Relaxed structures: Ti10CuSn6

Shear strain was applied to Ti10CuSn6 between [1-100] and [11-20]. The strain is the decrease of the right angle between them, in hundredths of a radian. Indices refer to the conventional cell of the ordered crystal (P-31m). Only the atoms relaxed in the strained cells.

Ti10CuSn6 (P-31m), relaxed in PBEsol (VASP):
{"group": "P-31m", "cell": {"a": 8.051, "c": 5.451}, "sites": [["Cu", "1b", 0, 0, 0.5], ["Sn", "6k", 0, 0.3862, 0.7436], ["Ti", "2c", "1/3", "2/3", 0], ["Ti", "2d", "1/3", "2/3", 0.5], ["Ti", "6k", 0, 0.2599, 0.238]]}

Ti10CuSn6 (P-31m), +1.5% shear strain between [1-100] and [11-20], relaxed in PBEsol (VASP):
{"group": "P-1", "cell": {"a": 5.451, "b": 7.999, "c": 8.051, "alpha": 119.35, "beta": 90.0, "gamma": 90.0}, "sites": [["Cu", "1d", 0.5, 0, 0], ["Sn", "2i", 0.2523, 0.6143, 0.614], ["Sn", "2i", 0.2564, 0.0006, 0.3866], ["Sn", "2i", 0.2602, 0.3869, 0.0002], ["Ti", "2i", 0, 0.3333, 0.6693], ["Ti", "2i", 0.2319, 0.7437, 0.0002], ["Ti", "2i", 0.2379, 0.0007, 0.7407], ["Ti", "2i", 0.2439, 0.263, 0.2626], ["Ti", "2i", 0.5, 0.6666, 0.3341]]}

Ti10CuSn6 (P-31m), +3% shear strain between [1-100] and [11-20], relaxed in PBEsol (VASP):
{"group": "P-1", "cell": {"a": 5.451, "b": 7.947, "c": 8.052, "alpha": 118.71, "beta": 90.0, "gamma": 90.0}, "sites": [["Cu", "1d", 0.5, 0, 0], ["Sn", "2i", 0.2492, 0.6148, 0.6141], ["Sn", "2i", 0.2568, 0.0011, 0.387], ["Sn", "2i", 0.2632, 0.3877, 0.0004], ["Ti", "2i", 0, 0.6669, 0.3284], ["Ti", "2i", 0.2262, 0.7474, 0.0004], ["Ti", "2i", 0.2373, 0.0014, 0.7417], ["Ti", "2i", 0.248, 0.2657, 0.2646], ["Ti", "2i", 0.5, 0.6663, 0.3344]]}

Ti10CuSn6 (P-31m), +4.5% shear strain between [1-100] and [11-20], relaxed in PBEsol (VASP):
{"group": "P-1", "cell": {"a": 5.451, "b": 7.895, "c": 8.053, "alpha": 118.05, "beta": 90.0, "gamma": 90.0}, "sites": [["Cu", "1d", 0.5, 0, 0], ["Sn", "2i", 0.247, 0.6154, 0.6142], ["Sn", "2i", 0.2572, 0.0017, 0.3875], ["Sn", "2i", 0.2654, 0.3886, 0.0005], ["Ti", "2i", 0, 0.333, 0.6736], ["Ti", "2i", 0.2214, 0.7509, 0.0005], ["Ti", "2i", 0.2364, 0.0025, 0.743], ["Ti", "2i", 0.2506, 0.2681, 0.2662], ["Ti", "2i", 0.5, 0.666, 0.3344]]}
